Relaxed structures: Sn5Ge3Si4

One point defect at a time was put into Sn5Ge3Si4: Si vacancy (next to 2 Ge, 1 Si and 1 Sn); Si vacancy (next to 2 Si and 2 Sn); Ge vacancy (next to 2 Si and 2 Sn). The perfect cell has 24 atoms. Its lattice was held, and the atoms relaxed.

Sn5Ge3Si4 (P1), relaxed in r2SCAN (our DFT code):
24
Lattice="0 -8.4192 0 2.447 4.2096 -6.9014 8.5471 -2.1048 6.8953" pbc="T T T"
Ge 3.81 -2.103 -5.174
Ge 3.81 2.106 -5.174
Sn 2.635 -4.207 -4.194
Sn 2.635 0.002 -4.194
Sn 6.052 -6.315 -1.726
Sn 6.052 -2.106 -1.726
Si 2.577 -4.209 -1.619
Si 2.577 0.001 -1.619
Ge 8.621 -2.104 -0.957
Ge 8.621 2.106 -0.957
Sn 1.22 -6.313 -0.899
Sn 1.22 -2.103 -0.899
Si 4.791 -4.21 -0.756
Si 4.791 0 -0.756
Si 4.725 -4.21 1.64
Si 4.725 -0.001 1.64
Sn 8.601 -6.317 1.66
Sn 8.601 -2.108 1.66
Ge 3.682 -6.314 2.462
Ge 3.682 -2.104 2.462
Sn 7.117 -8.422 2.611
Sn 7.117 -4.212 2.611
Si 7.247 -8.419 5.192
Si 7.247 -4.209 5.192

Sn5Ge3Si4 (P1), relaxed in PBEsol (our DFT code):
24
Lattice="0 -8.3929 0 2.4441 4.1964 -6.8962 8.5082 -2.0982 6.8798" pbc="T T T"
Ge 3.8 -2.096 -5.177
Ge 3.8 2.1 -5.177
Sn 2.635 -4.194 -4.184
Sn 2.635 0.003 -4.184
Sn 6.025 -6.295 -1.732
Sn 6.025 -2.099 -1.732
Si 2.568 -4.195 -1.612
Si 2.568 0.001 -1.612
Ge 8.589 -2.097 -0.969
Ge 8.589 2.099 -0.969
Sn 1.21 -6.293 -0.905
Sn 1.21 -2.096 -0.905
Si 4.778 -4.197 -0.757
Si 4.778 0 -0.757
Sn 8.572 -6.3 1.649
Si 4.7 -4.197 1.634
Sn 8.572 -2.103 1.649
Si 4.7 -0.001 1.634
Ge 3.676 -6.294 2.458
Ge 3.676 -2.097 2.458
Sn 7.086 -8.397 2.601
Sn 7.086 -4.201 2.601
Si 7.209 -8.392 5.18
Si 7.209 -4.196 5.18

Sn5Ge3Si4 (P1), relaxed in LDA (CP2K):
24
Lattice="0 -8.294 0 2.3987 4.147 -6.7818 8.396 -2.0735 6.782" pbc="T T T"
Ge 3.73 -2.074 -5.084
Ge 3.73 2.073 -5.084
Sn 2.574 -4.147 -4.129
Sn 2.574 0 -4.129
Sn 5.944 -6.221 -1.694
Sn 5.944 -2.074 -1.694
Si 2.52 -4.147 -1.596
Si 2.52 0 -1.596
Sn 1.197 -6.219 -0.881
Sn 1.197 -2.072 -0.881
Ge 8.461 -2.072 -0.93
Ge 8.461 2.075 -0.93
Si 4.713 -4.147 -0.748
Si 4.713 0 -0.748
Sn 8.44 -6.222 1.643
Si 4.65 -4.148 1.622
Sn 8.44 -2.075 1.643
Si 4.65 -0.001 1.622
Ge 3.615 -6.22 2.426
Ge 3.615 -2.073 2.426
Sn 7.005 -8.295 2.569
Sn 7.005 -4.148 2.569
Si 7.121 -8.293 5.109
Si 7.121 -4.146 5.109

A neutral Si vacancy (next to 2 Ge, 1 Si and 1 Sn) in Sn5Ge3Si4 (P1), 24-atom cell, relaxed in r2SCAN (our DFT code):
23
Lattice="0 -8.4192 0 2.447 4.2096 -6.9014 8.5471 -2.1048 6.8953" pbc="T T T"
Ge 3.844 -2.118 -5.116
Ge 3.962 2.136 -5.142
Sn 2.603 -4.257 -4.183
Sn 2.635 0.057 -4.192
Sn 6.191 -2.097 -1.697
Sn 6.199 2.095 -1.7
Si 2.683 -4.221 -1.591
Si 2.696 0.019 -1.588
Sn 1.293 -6.312 -0.853
Sn 1.325 -2.098 -0.876
Ge 8.755 -2.079 -0.878
Ge 8.749 2.09 -0.885
Si 4.94 0.005 -0.804
Si 4.898 -4.215 -0.733
Si 4.856 -4.233 1.684
Sn 8.433 -6.796 1.782
Sn 8.43 -1.625 1.777
Sn 5.304 0.002 1.813
Ge 3.792 -6.271 2.535
Ge 3.85 -2.184 2.538
Sn 7.327 -4.22 2.562
Si 7.323 -8.409 5.214
Si 7.348 -4.204 5.178

A neutral Si vacancy (next to 2 Ge, 1 Si and 1 Sn) in Sn5Ge3Si4 (P1), 24-atom cell, relaxed in PBEsol (our DFT code):
23
Lattice="0 -8.3929 0 2.4441 4.1964 -6.8962 8.5082 -2.0982 6.8798" pbc="T T T"
Ge 3.823 -2.113 -5.129
Ge 3.952 2.141 -5.146
Sn 2.573 -4.241 -4.182
Sn 2.635 0.06 -4.187
Sn 6.175 -2.086 -1.691
Sn 6.183 2.083 -1.695
Si 2.673 -4.207 -1.59
Si 2.691 0.02 -1.578
Sn 1.269 -6.291 -0.88
Sn 1.309 -2.091 -0.886
Ge 8.739 -2.093 -0.869
Ge 8.731 2.093 -0.886
Si 4.928 0.005 -0.78
Si 4.886 -4.201 -0.738
Si 4.835 -4.222 1.677
Sn 8.361 -6.801 1.786
Sn 8.38 -1.597 1.796
Sn 5.346 0.008 1.844
Ge 3.774 -6.259 2.53
Ge 3.846 -2.167 2.535
Sn 7.305 -4.206 2.553
Si 7.284 -8.389 5.087
Si 7.297 -4.197 5.169

A neutral Si vacancy (next to 2 Ge, 1 Si and 1 Sn) in Sn5Ge3Si4 (P1), 24-atom cell, relaxed in LAK (VASP):
23
Lattice="0 -8.549 0 2.4911 4.2745 -7.0136 8.6849 -2.1372 7.0017" pbc="T T T"
Ge 3.921 -2.144 -5.194
Ge 4.019 2.163 -5.221
Sn 2.697 0.056 -4.257
Sn 2.695 -4.315 -4.232
Sn 6.266 -2.139 -1.739
Sn 6.271 2.13 -1.743
Si 2.738 -4.28 -1.609
Si 2.734 0.013 -1.628
Sn 1.363 -6.41 -0.85
Sn 1.375 -2.13 -0.884
Ge 8.875 -2.108 -0.912
Si 5 0 -0.871
Ge 8.874 2.102 -0.924
Si 4.967 -4.282 -0.743
Si 4.929 -4.293 1.688
Sn 8.638 -6.804 1.774
Sn 8.606 -1.719 1.779
Sn 5.288 -0.001 1.766
Ge 3.86 -6.344 2.567
Sn 7.406 -4.279 2.626
Ge 3.907 -2.228 2.564
Si 7.492 -4.278 5.266
Si 7.461 -8.552 5.476

A neutral Si vacancy (next to 2 Ge, 1 Si and 1 Sn) in Sn5Ge3Si4 (P1), 24-atom cell, relaxed in LDA (CP2K):
23
Lattice="0 -8.294 0 2.3987 4.147 -6.7818 8.396 -2.0735 6.782" pbc="T T T"
Ge 3.882 2.109 -5.055
Ge 3.756 -2.092 -5.04
Sn 2.539 -4.195 -4.118
Sn 2.593 0.054 -4.118
Sn 6.077 -2.059 -1.656
Sn 6.086 2.058 -1.661
Si 2.621 -4.157 -1.568
Si 2.642 0.02 -1.553
Sn 1.254 -6.217 -0.855
Sn 1.293 -2.066 -0.863
Ge 8.599 -2.06 -0.853
Ge 8.589 2.065 -0.864
Si 4.862 0.006 -0.754
Si 4.817 -4.151 -0.724
Si 4.774 -4.169 1.665
Sn 8.269 -6.691 1.766
Sn 8.284 -1.607 1.768
Sn 5.252 0.007 1.827
Ge 3.721 -6.186 2.501
Sn 7.208 -4.156 2.52
Ge 3.786 -2.14 2.505
Si 7.188 -8.287 5.037
Si 7.209 -4.143 5.092

A neutral Si vacancy (next to 2 Si and 2 Sn) in Sn5Ge3Si4 (P1), 24-atom cell, relaxed in r2SCAN (our DFT code):
23
Lattice="0 -8.4192 0 2.447 4.2096 -6.9014 8.5471 -2.1048 6.8953" pbc="T T T"
Ge 3.573 -2.303 -5.152
Ge 3.58 2.285 -5.133
Sn 2.607 -0.011 -4.256
Sn 2.583 -4.221 -3.18
Sn 5.987 -2.075 -1.862
Sn 5.994 2.097 -1.814
Si 2.44 0.001 -1.68
Si 4.666 -4.195 -1.059
Sn 1.152 -6.215 -0.971
Sn 1.152 -2.191 -0.959
Ge 8.544 -2.096 -1.03
Si 4.677 0.004 -0.868
Ge 8.586 2.103 -0.938
Si 4.516 -4.216 1.367
Si 4.618 0.009 1.526
Sn 8.542 -2.115 1.599
Sn 8.808 -6.316 1.738
Ge 3.518 -6.31 2.317
Ge 3.553 -2.106 2.348
Sn 7.011 -8.369 2.546
Sn 6.949 -4.276 2.474
Si 7.16 -8.428 5.133
Si 7.148 -4.199 5.09

A neutral Si vacancy (next to 2 Si and 2 Sn) in Sn5Ge3Si4 (P1), 24-atom cell, relaxed in PBEsol (our DFT code):
23
Lattice="0 -8.3929 0 2.4441 4.1964 -6.8962 8.5082 -2.0982 6.8798" pbc="T T T"
Ge 3.429 -2.403 -5.114
Ge 3.464 2.419 -5.101
Sn 2.583 0.007 -4.319
Sn 2.525 -4.206 -2.657
Sn 5.979 -2.072 -1.877
Sn 5.972 2.084 -1.826
Si 2.424 0.005 -1.732
Ge 8.533 -2.082 -1.054
Si 4.691 -4.185 -1.001
Ge 8.566 2.087 -1.043
Sn 1.1 -6.25 -0.94
Sn 1.126 -2.142 -0.938
Si 4.649 -0.002 -0.891
Si 4.482 -4.225 1.401
Si 4.601 0.019 1.502
Sn 9.116 -6.293 1.626
Sn 8.445 -2.105 1.582
Ge 3.433 -6.328 2.297
Ge 3.511 -2.079 2.33
Sn 7.045 -8.197 2.446
Sn 6.989 -4.413 2.392
Si 7.121 -8.387 5.044
Si 7.137 -4.201 5.005

A neutral Si vacancy (next to 2 Si and 2 Sn) in Sn5Ge3Si4 (P1), 24-atom cell, relaxed in LAK (VASP):
23
Lattice="0 -8.549 0 2.4911 4.2745 -7.0136 8.6849 -2.1372 7.0017" pbc="T T T"
Ge 3.721 -2.25 -5.272
Ge 3.725 2.218 -5.222
Sn 2.621 -0.027 -4.321
Sn 2.663 -4.287 -3.717
Sn 6.063 -2.123 -1.854
Sn 6.056 2.126 -1.816
Si 2.521 0.006 -1.707
Sn 1.148 -6.366 -0.98
Si 4.774 -4.27 -0.978
Ge 8.675 -2.141 -1.028
Sn 1.099 -2.085 -0.916
Ge 8.692 2.132 -0.944
Si 4.744 -0.005 -0.848
Si 4.658 -4.28 1.441
Sn 8.654 -2.134 1.634
Si 4.706 0.001 1.561
Sn 8.796 -6.414 1.753
Ge 3.627 -6.401 2.377
Ge 3.651 -2.154 2.401
Sn 7.123 -8.53 2.601
Sn 7.102 -4.297 2.55
Si 7.253 -8.572 5.222
Si 7.233 -4.264 5.195

A neutral Si vacancy (next to 2 Si and 2 Sn) in Sn5Ge3Si4 (P1), 24-atom cell, relaxed in LDA (CP2K):
23
Lattice="0 -8.294 0 2.3987 4.147 -6.7818 8.396 -2.0735 6.782" pbc="T T T"
Ge 3.409 -2.357 -5.043
Ge 3.434 2.358 -5.041
Sn 2.544 0.001 -4.262
Sn 2.451 -4.152 -2.633
Sn 5.892 -2.05 -1.839
Sn 5.891 2.063 -1.789
Si 2.389 0.006 -1.72
Si 4.613 -4.137 -1.01
Ge 8.398 -2.061 -1.026
Ge 8.431 2.065 -0.97
Sn 1.092 -6.186 -0.94
Sn 1.114 -2.105 -0.944
Si 4.595 0 -0.882
Si 4.43 -4.17 1.378
Si 4.552 0.017 1.487
Sn 8.357 -2.084 1.558
Sn 8.852 -6.216 1.657
Ge 3.409 -6.248 2.273
Ge 3.475 -2.052 2.303
Sn 6.95 -8.176 2.443
Sn 6.885 -4.281 2.395
Si 7.031 -8.3 4.994
Si 7.039 -4.14 4.962

A neutral Ge vacancy (next to 2 Si and 2 Sn) in Sn5Ge3Si4 (P1), 24-atom cell, relaxed in r2SCAN (our DFT code):
23
Lattice="0 -8.4192 0 2.447 4.2096 -6.9014 8.5471 -2.1048 6.8953" pbc="T T T"
Ge 3.841 -2.099 -5.089
Ge 3.738 2.085 -5.1
Sn 2.322 -0.037 -4.409
Sn 2.594 -4.198 -4.116
Si 2.574 -0.006 -1.74
Sn 6.089 -6.31 -1.592
Si 2.569 -4.215 -1.525
Sn 6.072 -2.117 -1.505
Sn 1.256 -6.383 -0.828
Sn 1.252 -2.046 -0.828
Ge 8.648 -6.315 -0.726
Si 4.744 0.006 -0.71
Si 4.76 -4.226 -0.612
Sn 8.777 -2.101 -0.425
Si 4.7 -8.453 1.723
Si 4.779 -4.174 1.788
Sn 8.457 -6.295 1.904
Ge 3.619 -2.124 2.585
Ge 3.76 -6.301 2.651
Sn 7.245 -3.761 2.687
Sn 7.19 -0.397 2.677
Si 7.269 -8.519 5.316
Si 7.284 -4.102 5.315

A neutral Ge vacancy (next to 2 Si and 2 Sn) in Sn5Ge3Si4 (P1), 24-atom cell, relaxed in PBEsol (our DFT code):
23
Lattice="0 -8.3929 0 2.4441 4.1964 -6.8962 8.5082 -2.0982 6.8798" pbc="T T T"
Ge 3.822 -2.052 -5.073
Ge 3.712 2.07 -5.075
Sn 2.238 -0.026 -4.375
Sn 2.584 -4.167 -4.116
Si 2.554 -0.002 -1.711
Sn 6.082 -6.298 -1.599
Si 2.554 -4.202 -1.515
Sn 6.046 -2.112 -1.528
Sn 1.223 -6.353 -0.823
Sn 1.228 -2.043 -0.818
Ge 8.638 -6.299 -0.739
Si 4.731 0.005 -0.711
Si 4.751 -4.218 -0.629
Sn 8.708 -2.107 -0.379
Si 4.711 -0.039 1.716
Si 4.789 -4.158 1.769
Sn 8.408 -6.277 1.895
Ge 3.767 -6.279 2.633
Sn 7.271 -3.711 2.646
Ge 3.62 -2.123 2.572
Sn 7.233 -0.455 2.632
Si 7.21 -8.475 5.276
Si 7.233 -4.118 5.287

A neutral Ge vacancy (next to 2 Si and 2 Sn) in Sn5Ge3Si4 (P1), 24-atom cell, relaxed in LAK (VASP):
23
Lattice="0 -8.549 0 2.4911 4.2745 -7.0136 8.6849 -2.1372 7.0017" pbc="T T T"
Ge 3.882 -2.158 -5.172
Ge 3.799 2.123 -5.178
Sn 2.479 -0.041 -4.368
Sn 2.653 -4.276 -4.148
Si 2.621 -0.002 -1.687
Sn 6.163 -6.413 -1.614
Sn 6.128 -2.149 -1.55
Si 2.618 -4.283 -1.53
Sn 1.281 -6.466 -0.833
Ge 8.79 -6.401 -0.782
Sn 1.286 -2.09 -0.829
Si 4.812 0.003 -0.7
Si 4.827 -4.291 -0.624
Sn 8.899 -2.115 -0.56
Si 4.769 -0.033 1.739
Si 4.839 -4.242 1.79
Sn 8.644 -6.394 1.889
Ge 3.682 -2.158 2.618
Ge 3.796 -6.399 2.668
Sn 7.335 -3.894 2.731
Sn 7.282 -0.334 2.715
Si 7.407 -8.648 5.379
Si 7.427 -4.143 5.384

A neutral Ge vacancy (next to 2 Si and 2 Sn) in Sn5Ge3Si4 (P1), 24-atom cell, relaxed in LDA (CP2K):
23
Lattice="0 -8.294 0 2.3987 4.147 -6.7818 8.396 -2.0735 6.782" pbc="T T T"
Ge 3.751 -2.034 -4.983
Ge 3.654 2.051 -4.991
Sn 2.219 -0.021 -4.308
Sn 2.531 -4.123 -4.058
Si 2.509 -0.002 -1.685
Sn 5.987 -6.222 -1.563
Si 2.507 -4.153 -1.497
Sn 5.962 -2.085 -1.491
Sn 1.212 -6.278 -0.803
Sn 1.214 -2.02 -0.803
Ge 8.498 -6.224 -0.711
Si 4.67 0.004 -0.696
Si 4.685 -4.164 -0.618
Sn 8.58 -2.083 -0.388
Si 4.651 -0.036 1.709
Si 4.719 -4.109 1.759
Sn 8.298 -6.206 1.875
Ge 3.564 -2.096 2.544
Ge 3.704 -6.204 2.604
Sn 7.162 -3.699 2.618
Sn 7.132 -0.425 2.608
Si 7.126 -8.38 5.209
Si 7.144 -4.065 5.217
